Relaxed structures: Pt4S4Se3Te

One point defect at a time was put into Pt4S4Se3Te: S vacancy (site 4 of 4); H interstitial. The perfect cell has 36 atoms. Its lattice was held, and the atoms relaxed.

Pt4S4Se3Te (P3m1), relaxed in r2SCAN+rVV10:
{"group": "P3m1", "cell": {"a": 3.674, "c": 20.966}, "sites": [["Pt", "1c", "2/3", "1/3", 0.0258], ["Pt", "1c", "2/3", "1/3", 0.2516], ["Pt", "1c", "2/3", "1/3", 0.4931], ["Pt", "1c", "2/3", "1/3", 0.7359], ["S", "1a", 0, 0, 0.196], ["S", "1b", "1/3", "2/3", 0.0843], ["S", "1b", "1/3", "2/3", 0.3071], ["S", "1b", "1/3", "2/3", 0.5496], ["Se", "1a", 0, 0, 0.4307], ["Se", "1a", 0, 0, 0.6727], ["Se", "1b", "1/3", "2/3", 0.7996], ["Te", "1a", 0, 0, 0.9535]]}

A neutral S vacancy (site 4 of 4) in Pt4S4Se3Te (P3m1), 36-atom cell, relaxed in r2SCAN+rVV10:
{"group": "P31m", "cell": {"a": 6.363, "c": 20.966}, "sites": [["Pt", "3c", 0, 0.6657, 0.732], ["Pt", "3c", 0, 0.6661, 0.2551], ["Pt", "3c", 0, 0.6665, 0.0256], ["Pt", "3c", 0, 0.6671, 0.4926], ["S", "1a", 0, 0, 0.0844], ["S", "1a", 0, 0, 0.3116], ["S", "2b", "1/3", "2/3", 0.0843], ["S", "2b", "1/3", "2/3", 0.3104], ["S", "2b", "1/3", "2/3", 0.5492], ["S", "3c", 0, 0.3329, 0.1994], ["Se", "1a", 0, 0, 0.7948], ["Se", "2b", "1/3", "2/3", 0.7961], ["Se", "3c", 0, 0.3226, 0.4325], ["Se", "3c", 0, 0.3302, 0.6685], ["Te", "3c", 0, 0.3331, 0.9533]]}

A neutral S vacancy (site 4 of 4) in Pt4S4Se3Te (P3m1), 36-atom cell, relaxed in rVV10:
{"group": "P31m", "cell": {"a": 6.509, "c": 20.616}, "sites": [["Pt", "3c", 0, 0.6654, 0.7352], ["Pt", "3c", 0, 0.6657, 0.254], ["Pt", "3c", 0, 0.6662, 0.0223], ["Pt", "3c", 0, 0.6671, 0.4946], ["S", "1a", 0, 0, 0.0829], ["S", "1a", 0, 0, 0.3127], ["S", "2b", "1/3", "2/3", 0.0827], ["S", "2b", "1/3", "2/3", 0.3109], ["S", "2b", "1/3", "2/3", 0.5527], ["S", "3c", 0, 0.332, 0.1967], ["Se", "1a", 0, 0, 0.7998], ["Se", "2b", "1/3", "2/3", 0.8013], ["Se", "3c", 0, 0.32, 0.4324], ["Se", "3c", 0, 0.3301, 0.6692], ["Te", "3c", 0, 0.3327, 0.9478]]}

A neutral H interstitial in Pt4S4Se3Te (P3m1), 36-atom cell, relaxed in r2SCAN+rVV10:
{"group": "P31m", "cell": {"a": 6.363, "c": 20.966}, "sites": [["H", "1a", 0, 0, 0.1361], ["Pt", "3c", 0, 0.6596, 0.0177], ["Pt", "3c", 0, 0.6664, 0.7328], ["Pt", "3c", 0, 0.6666, 0.4942], ["Pt", "3c", 0, 0.6668, 0.2566], ["S", "1a", 0, 0, 0.0714], ["S", "1a", 0, 0, 0.3116], ["S", "1a", 0, 0, 0.5507], ["S", "2b", "1/3", "2/3", 0.0771], ["S", "2b", "1/3", "2/3", 0.312], ["S", "2b", "1/3", "2/3", 0.5507], ["S", "3c", 0, 0.334, 0.2007], ["Se", "1a", 0, 0, 0.7966], ["Se", "2b", "1/3", "2/3", 0.7964], ["Se", "3c", 0, 0.333, 0.6698], ["Se", "3c", 0, 0.3331, 0.432], ["Te", "3c", 0, 0.3296, 0.9442]]}

A neutral H interstitial in Pt4S4Se3Te (P3m1), 36-atom cell, relaxed in rVV10:
{"group": "P31m", "cell": {"a": 6.509, "c": 20.616}, "sites": [["H", "1a", 0, 0, 0.137], ["Pt", "3c", 0, 0.6591, 0.0157], ["Pt", "3c", 0, 0.6662, 0.7353], ["Pt", "3c", 0, 0.6665, 0.495], ["Pt", "3c", 0, 0.6668, 0.2554], ["S", "1a", 0, 0, 0.0707], ["S", "1a", 0, 0, 0.3121], ["S", "1a", 0, 0, 0.5532], ["S", "2b", "1/3", "2/3", 0.077], ["S", "2b", "1/3", "2/3", 0.3127], ["S", "2b", "1/3", "2/3", 0.5533], ["S", "3c", 0, 0.3354, 0.198], ["Se", "1a", 0, 0, 0.8013], ["Se", "2b", "1/3", "2/3", 0.801], ["Se", "3c", 0, 0.3328, 0.67], ["Se", "3c", 0, 0.3332, 0.4307], ["Te", "3c", 0, 0.33, 0.9401]]}
